Computed properties of YAl3PN3 (Cm)

This crystal was derived from InAl3N4 (Cm; itself made from AlN by substitution) by replacing In by Y, then replacing 25% of the N by P in an ordered pattern.

How was it computed?
Structure relaxed by PBE in the program GPAW. Also run on that structure: SCAN (VASP). Relaxed separately: the machine-learned potential MACE-MPA-0.

Computing times, on virtual CPUs of a shared server
Method | k-points | One run
PBE (GPAW) | 8×5×8 | 2.4 min on 6 CPUs
SCAN (VASP) | 8×5×8 | not given
MACE-MPA-0 | n/a | under 1 s on 1 CPU
One run is the wall time to compute the 8-atom cell from scratch, at fixed geometry with those k-points, plus any analysis of its bands, orbitals and charges, which differs between methods.

The formation energy's elemental references include orthorhombic P.

What does the calculation predict?
Band gap (eV): PBE gives 1.23, SCAN gives 1.63
Formation energy (eV/atom): PBE gives −1.113, MACE-MPA-0 gives −1.217
Volume per atom (Å³): PBE gives 14.33, MACE-MPA-0 gives 14.10
Bulk modulus (GPa): MACE-MPA-0 gives 134
Harmonic-mean electron mass (m_e): PBE gives 0.342, SCAN gives 0.360

In PBE the gap is direct; the valence edge is mainly P p.

What is known of its stability?
At 0 K, MACE-MPA-0 finds no imaginary vibration in a supercell of 16 atoms. Its PBE energy of mixing from YAl3N4 and YAl3P4 in the Cm structure is −50 meV/atom.

Where are the atoms?
data_YAl3PN3
_symmetry_space_group_name_H-M 'Cm'
_symmetry_Int_Tables_number 8
_cell_length_a 12.102
_cell_length_b 3.455
_cell_length_c 5.858
_cell_angle_alpha 90
_cell_angle_beta 110.57
_cell_angle_gamma 90
loop_
_atom_site_label
_atom_site_fract_x
_atom_site_fract_y
_atom_site_fract_z
P1 0.5782 0 0.8553
N1 0.3291 0 0.0401
N2 0.0333 0 0.3377
N3 0.8085 0 0.4774
Al1 0.7892 0 0.1399
Al2 0.9745 0 0.5997
Al3 0.4953 0 0.172
Y1 0.2319 0 0.6178